Ti6TeSe3 (Amm2)

This crystal was derived from Ti3Te2 (I4/mmm) by replacing 75% of the Te by Se in an ordered pattern.

How was it computed?
The geometry is from r2SCAN+D3(BJ) (our DFT code, 500 eV cutoff) under symmetry constraints. Single-point runs followed with LDA (GPAW). Values from rVV10 (our DFT code) follow a separate relaxation.

Computing times, on virtual CPUs of a shared AMD EPYC server
Method | k-points | One run
r2SCAN+D3(BJ) (our DFT code) | 6×6×6 | 83 s on 1 CPU
rVV10 (our DFT code) | 6×6×6 | 68 s on 1 CPU
LDA (GPAW) | 6×6×6 | not given
rMS-RPBEl (VASP) | 6×6×6 | not given
One run is the wall time to compute the 10-atom cell from scratch, at fixed geometry with those k-points, plus any analysis of its bands, orbitals and charges, which differs between methods.

The density of states is a broadened average over interpolated bands, and can be 20% or more from the value at the Fermi level itself.

Where are the atoms?
{"space_group": "Amm2 (No. 38)", "abc_angstrom": [4.78, 4.779, 16.848], "angles": [90, 90, 90], "sites": [["Ti", "2a", 0, 0, 0.0007], ["Ti", "2b", 0.5, 0, 0.4982], ["Ti", "2a", 0, 0, 0.5926], ["Ti", "2b", 0.5, 0, 0.0927], ["Ti", "2b", 0.5, 0, 0.9018], ["Ti", "2a", 0, 0, 0.4021], ["Se", "2a", 0, 0, 0.8437], ["Se", "2b", 0.5, 0, 0.3427], ["Se", "2b", 0.5, 0, 0.6523], ["Te", "2a", 0, 0, 0.1733]]}

What does the calculation predict?
Method | Formation energy (eV/atom) | Volume per atom (Å³) | Bulk modulus (GPa) | Density of states within 0.4 eV of E_F (states/eV per atom)
r2SCAN+D3(BJ) | −0.957 | 19.25 | n/a | 0.58
rVV10 | −0.770 | 20.20 | 53 | 0.73
LDA | n/a | n/a | n/a | 0.70

It has no band gap in r2SCAN+D3(BJ), and the states at the Fermi level are mainly Ti d.

What is known of its stability?
At 0 K, r2SCAN+D3(BJ) finds no imaginary vibration at the zone centre. Its r2SCAN+D3(BJ) energy of mixing from Ti3Te2 and Ti3Se2 in the I4/mmm structure is +8 meV/atom.